Computed properties of PbHgZn6S8 (P3m1)

PbHgZn6S8 was built from CdHgZn6S8 (P3m1; itself made from ZnS by substitution) by replacing Cd by Pb.

How was it computed?
The geometry is from PBEsol (VASP, 450 eV cutoff) under symmetry constraints. Values from the machine-learned potential PET-MAD-S 1.6 follow a separate relaxation.

Computing times, on virtual CPUs of a shared server
Method | k-points | One run
PBEsol (VASP) | 7×7×1 | 4.9 min on 1 CPU
PET-MAD-S 1.6 | n/a | under 1 s on 1 CPU
One run is the wall time to compute the 16-atom cell from scratch, at fixed geometry with those k-points, plus any analysis of its bands, orbitals and charges, which differs between methods.

A machine-learned potential finds that this structure, once disturbed, distorts and gains at least 21 meV per atom. The formation energy's elemental references include the S8 molecule.

Where are the atoms?
data_PbHgZn6S8
_symmetry_space_group_name_H-M 'P3m1'
_symmetry_Int_Tables_number 156
_cell_length_a 3.85
_cell_length_b 3.85
_cell_length_c 26.592
_cell_angle_alpha 90
_cell_angle_beta 90
_cell_angle_gamma 120
loop_
_atom_site_label
_atom_site_fract_x
_atom_site_fract_y
_atom_site_fract_z
S1 0.6667 0.3333 0.4359
S2 0.3333 0.6667 0.2064
S3 0 0 0.3215
S4 0 0 0.0909
S5 0.6667 0.3333 0.9758
S6 0.3333 0.6667 0.7453
S7 0 0 0.8602
S8 0 0 0.6064
Zn1 0.6667 0.3333 0.3482
Zn2 0.3333 0.6667 0.1182
Zn3 0 0 0.2335
Zn4 0 0 0.0028
Zn5 0.6667 0.3333 0.8875
Zn6 0 0 0.772
Pb1 0 0 0.495
Hg1 0.3333 0.6667 0.6503

What does the calculation predict?
Formation energy (eV/atom): PBEsol gives −0.635, PET-MAD-S 1.6 gives −0.821
Volume per atom (Å³): PBEsol gives 21.33, PET-MAD-S 1.6 gives 21.78

It has no band gap in PBEsol.

What is known of its stability?
At 0 K, PET-MAD-S 1.6 finds it unstable, with imaginary vibration at the zone centre (down to 33i cm⁻¹).